Relaxed structures: Nb

The crystal structure of Nb was changed from bcc to Fddd or Fd-3m. The composition was held, and the atoms and the lattice relaxed within each structure's symmetry.

Nb (Im-3m), relaxed in OFR2 (VASP):
{"group": "Im-3m", "cell": {"a": 3.282}, "sites": [["Nb", "2a", 0, 0, 0]]}

Nb (Fddd), relaxed in r2SCAN (VASP):
{"group": "Fddd", "origin": 2, "cell": {"a": 2.748, "b": 5.396, "c": 9.876}, "sites": [["Nb", "8b", 0.125, 0.125, 0.625]]}
